Trigonal RbKZrF6 from first principles

This crystal was built from CsLiZrF6 (P312) by replacing Cs by Rb, then replacing Li by K.

We optimised the atoms and lattice with plane-wave r2SCAN in our DFT code, keeping the symmetry. We then ran the hybrid HSE06 (VASP) and the hybrid PBE0+SOC (our DFT code) on the result. For comparison we relaxed it with PBEsol (our DFT code).

Computing times, on virtual CPUs of a shared AMD EPYC server
Method | k-points | One run
r2SCAN (our DFT code) | 6×6×5 | 46 s on 1 CPU
PBEsol (our DFT code) | 6×6×5 | 26 s on 1 CPU
SCAN (GPAW) | 6×6×5 | not given
TASK (VASP) | 6×6×5 | not given
HSE06 (VASP) | 3×3×3 | not given
PBE0+SOC (our DFT code) | 3×3×3 | 2.4 min on 2 CPUs
HSE06+BSE (VASP) | 4×4×3 | not given
One run is the wall time to compute the 9-atom cell from scratch, at fixed geometry with those k-points, plus any analysis of its bands, orbitals and charges, which differs between methods. The time of a method with +BSE in its name includes its semilocal bands and screening, but not the run whose gap it borrows.

The cell's proportions changed by 30% as it relaxed. PBE0 is a global hybrid on PBE. PBE0 typically makes a semiconductor's gap 0.5 eV too wide.

Property | Method and value
Band gap (eV) | r2SCAN gives 7.72, HSE06 gives 9.05, PBEsol gives 7.05, PBE0+SOC gives 9.81
Formation energy (eV/atom) | r2SCAN gives −3.642, PBEsol gives −3.402
Volume per atom (Å³) | r2SCAN gives 20.88, PBEsol gives 21.03
Bulk modulus (GPa) | PBEsol gives 17
Harmonic-mean electron mass (m_e) | r2SCAN gives 0.888, PBEsol gives 0.698
Mean electronic permittivity | r2SCAN gives 1.87, PBEsol gives 1.93

In r2SCAN the gap is direct; the valence edge is mainly F p; the conduction edge is mainly Rb s, K s and Zr d. Local-orbital LDA in the program SIESTA disagrees on the volume per atom, giving 17.78 Å³. Excitons were added by the Bethe-Salpeter equation (HSE06+BSE, in VASP), on PBEsol bands moved rigidly to the gap of HSE06. In tests, such excitons' binding energies lay up to 35% above those of published calculations. The ions are held still. In a polar crystal their screening weakens the real binding, at times severalfold if it is well under 1 eV. The equation's k-mesh and limited bands can put its refractive index 5% off, or 10% near the absorption edge. HSE06's gap is often 1 to 3 eV too narrow in a wide-gap crystal, and about 1 eV in a thin film, which puts the excitons too low by as much, and an index up to 15% too high. In HSE06+BSE, the lowest direct exciton's binding energy is 3.91 eV, the lowest bright exciton's energy is 6.15 eV and the mean refractive index at 589 nm is 1.47. The binding energy counts from the smallest direct gap, and that exciton is dark or weak.

At 0 K, r2SCAN finds a vibration that is very soft or unstable, though PBEsol finds no imaginary vibration at the zone centre.

The crystal is trigonal (P312). Its primitive cell in POSCAR format:
RbKZrF6
1.0
6.3932 0 0
-3.1966 5.5367 0
0 0 5.3099
K F Zr Rb
1 6 1 1
Direct
0.3333 0.6667 0.5
0.4053 0.0684 0.2895
0.9316 0.3369 0.2895
0.6631 0.5947 0.2895
0.9316 0.5947 0.7105
0.6631 0.0684 0.7105
0.4053 0.3369 0.7105
0.6667 0.3333 0.5
0 0 0

K has 6 F at 2.62 Å; Rb has 6 F at 2.85 Å; Zr has 6 F at 2.02 Å.